Relaxed structures: Al6PAs5

In Al6PAs5, a fraction x of the As atoms was replaced by Sb. Every composition used one cell of 12 atoms with 5 of these sites, and the atoms and the lattice relaxed.

Al6PSb2As3 (Pm), relaxed in PBEsol (VASP):
{"group": "Pm", "cell": {"a": 7.109, "b": 4.108, "c": 10.064, "beta": 90.0}, "sites": [["Al", "1a", 0.0145, 0, 0.9896], ["Al", "1a", 0.3375, 0, 0.3397], ["Al", "1a", 0.6794, 0, 0.6537], ["Al", "1b", 0.1553, 0.5, 0.6584], ["Al", "1b", 0.4851, 0.5, 0.0102], ["Al", "1b", 0.828, 0.5, 0.3475], ["As", "1a", 0.0026, 0, 0.7422], ["As", "1a", 0.3306, 0, 0.0917], ["As", "1b", 0.1664, 0.5, 0.4154], ["P", "1a", 0.6665, 0, 0.416], ["Sb", "1b", 0.4987, 0.5, 0.7492], ["Sb", "1b", 0.8354, 0.5, 0.0864]]}

Al6PSb3As2 (Pm), relaxed in r2SCAN (VASP):
{"group": "Pm", "cell": {"a": 7.223, "b": 4.167, "c": 10.207, "beta": 90.12}, "sites": [["Al", "1a", 0.0123, 0, 0.9951], ["Al", "1a", 0.3535, 0, 0.3294], ["Al", "1a", 0.6788, 0, 0.6533], ["Al", "1b", 0.1533, 0.5, 0.6736], ["Al", "1b", 0.4878, 0.5, 0.0049], ["Al", "1b", 0.8143, 0.5, 0.3438], ["As", "1a", 0.3348, 0, 0.0839], ["As", "1a", 0.9978, 0, 0.75], ["P", "1a", 0.6673, 0, 0.4162], ["Sb", "1b", 0.1665, 0.5, 0.4164], ["Sb", "1b", 0.5015, 0.5, 0.7472], ["Sb", "1b", 0.8323, 0.5, 0.0863]]}

Al6PSb3As2 (Pm), relaxed in PBEsol (VASP):
{"group": "Pm", "cell": {"a": 7.212, "b": 4.164, "c": 10.194, "beta": 90.06}, "sites": [["Al", "1a", 0.0121, 0, 0.9953], ["Al", "1a", 0.3538, 0, 0.3296], ["Al", "1a", 0.6789, 0, 0.6529], ["Al", "1b", 0.1533, 0.5, 0.6736], ["Al", "1b", 0.4878, 0.5, 0.0046], ["Al", "1b", 0.8139, 0.5, 0.3441], ["As", "1a", 0.3348, 0, 0.0839], ["As", "1a", 0.9976, 0, 0.7501], ["P", "1a", 0.6675, 0, 0.416], ["Sb", "1b", 0.1664, 0.5, 0.4163], ["Sb", "1b", 0.5017, 0.5, 0.7469], ["Sb", "1b", 0.8321, 0.5, 0.0865]]}

Al6PSb4As (Pm), relaxed in PBEsol (VASP):
{"group": "Pm", "cell": {"a": 7.308, "b": 4.222, "c": 10.333, "beta": 90.02}, "sites": [["Al", "1a", 0.0141, 0, 0.9889], ["Al", "1a", 0.3552, 0, 0.6738], ["Al", "1a", 0.6634, 0, 0.3524], ["Al", "1b", 0.1673, 0.5, 0.3362], ["Al", "1b", 0.4889, 0.5, 0.9964], ["Al", "1b", 0.8117, 0.5, 0.6525], ["As", "1a", 0.34, 0, 0.916], ["P", "1a", 0.664, 0, 0.585], ["Sb", "1a", 0.9954, 0, 0.2478], ["Sb", "1b", 0.1683, 0.5, 0.5908], ["Sb", "1b", 0.5028, 0.5, 0.2527], ["Sb", "1b", 0.8288, 0.5, 0.9073]]}

Al6PSb5 (Pm), relaxed in PBEsol (VASP):
{"group": "Pm", "cell": {"a": 7.404, "b": 4.282, "c": 10.472, "beta": 90.07}, "sites": [["Al", "1a", 0.3563, 0, 0.6595], ["Al", "1a", 0.6667, 0, 0.3558], ["Al", "1a", 0.9971, 0, 0.9931], ["Al", "1b", 0.1657, 0.5, 0.3316], ["Al", "1b", 0.5025, 0.5, 0.0072], ["Al", "1b", 0.8125, 0.5, 0.6531], ["P", "1a", 0.6682, 0, 0.5849], ["Sb", "1a", 0.3381, 0, 0.9154], ["Sb", "1a", 0.9931, 0, 0.2483], ["Sb", "1b", 0.1661, 0.5, 0.5839], ["Sb", "1b", 0.5058, 0.5, 0.2607], ["Sb", "1b", 0.8278, 0.5, 0.9064]]}
